Hexagonal In7Bi from first principles

The starting structure is that of Mg7Bi (P-6m2), with Mg replaced by In.

The geometry is from PBEsol (VASP, 450 eV cutoff) under symmetry constraints. Values from the machine-learned potential MACE-MPA-0 follow a separate relaxation.

Computing times, on virtual CPUs of a shared server
Method | k-points | One run
PBEsol (VASP) | 7×7×7 | 2.7 min on 1 CPU
LAK (VASP) | 7×7×7 | 13 min on 2 CPUs
MACE-MPA-0 | n/a | under 1 s on 1 CPU
One run is the wall time to compute the 8-atom cell from scratch, at fixed geometry with those k-points, plus any analysis of its bands, orbitals and charges, which differs between methods.

The density of states is a broadened average over interpolated bands, and can be 20% or more from the value at the Fermi level itself. A review of the runs doubts the density of states, as the k-mesh, or the interpolation on it, may be too coarse.

data_In7Bi
_symmetry_space_group_name_H-M 'P-6m2'
_symmetry_Int_Tables_number 187
_cell_length_a 6.648
_cell_length_b 6.648
_cell_length_c 5.545
_cell_angle_alpha 90
_cell_angle_beta 90
_cell_angle_gamma 120
loop_
_atom_site_label
_atom_site_fract_x
_atom_site_fract_y
_atom_site_fract_z
In1 0.5005 0.001 0.5
In2 0.1681 0.3362 0
In3 0.6667 0.3333 0
Bi1 0 0 0.5

At 0 K, MACE-MPA-0 finds no imaginary vibration in a supercell of 64 atoms.

Property | Method and value
Formation energy (eV/atom) | PBEsol gives 0.016, MACE-MPA-0 gives 0.009
Bulk modulus (GPa) | MACE-MPA-0 gives 31
Density of states within 0.4 eV of E_F (states/eV per atom) | PBEsol gives 0.51